Computed properties of MoWAu8 (Cmmm)

MoWAu8 was modelled from TaAu4 (I4/mmm) by replacing 50% of the Ta by Nb in an ordered pattern, then replacing Nb by W, then replacing Ta by Mo.

r2SCAN: meta-GGA DFT (our DFT code), gave the structure
HSE06: hybrid DFT (our DFT code), relaxed for itself
PBEsol: plane-wave DFT (our DFT code), relaxed for itself

Computing times, on virtual CPUs of a shared AMD EPYC server
Method | k-points | One run
r2SCAN (our DFT code) | 8×8×8 | 92 s on 2 CPUs
PBEsol (our DFT code) | 8×8×8 | 1.9 min on 1 CPU
r2SCAN+rVV10 (VASP) | 8×8×8 | not given
HSE06 (our DFT code) | 8×8×8 | 68 s on 16 CPUs
HSE03 (our DFT code) | 8×8×8 | 70 s on 16 CPUs
One run is the wall time to compute the 10-atom cell from scratch, at fixed geometry with those k-points, plus any analysis of its bands, orbitals and charges, which differs between methods.

A machine-learned potential finds that this structure, once disturbed, distorts and gains at least 9 meV per atom. r2SCAN: This metal's phonons change too much with the k-mesh or smearing to give. HSE06 tends to make a metal's bands too wide and its moments too large, so a GGA is often nearer to measurement. The density of states is a broadened average over interpolated bands, and can be 20% or more from the value at the Fermi level itself.

Property | r2SCAN | HSE06 | PBEsol
Formation energy (eV/atom) | 0.151 | 0.195 | 0.114
Volume per atom (Å³) | 17.01 | 16.95 | 16.57
Bulk modulus (GPa) | n/a | n/a | 199
Density of states at E_F (states/eV per atom) | 0.45 | 0.38 | 0.50
Shear modulus (GPa) | n/a | n/a | 46

It has no band gap in r2SCAN, and the states at the Fermi level are mainly W d, Mo d and Au d. It has none in HSE06 or HSE03 either. The machine-learned potential PET-MAD-S 1.6 disagrees on the bulk modulus, giving 130 GPa. The force field EAM disagrees on the shear modulus, giving 29 GPa.

At 0 K, r2SCAN finds it unstable, with imaginary vibration at the zone centre (down to 89i cm⁻¹). In r2SCAN it is unstable against its elements.

data_MoWAu8
_symmetry_space_group_name_H-M 'Cmmm'
_symmetry_Int_Tables_number 65
_cell_length_a 4.023
_cell_length_b 21.021
_cell_length_c 4.023
_cell_angle_alpha 90
_cell_angle_beta 90
_cell_angle_gamma 90
loop_
_atom_site_label
_atom_site_fract_x
_atom_site_fract_y
_atom_site_fract_z
W1 0 0 0
Mo1 0 0.5 0.5
Au1 0 0.1985 0
Au2 0 0.3018 0.5
Au3 0 0.4051 0
Au4 0 0.095 0.5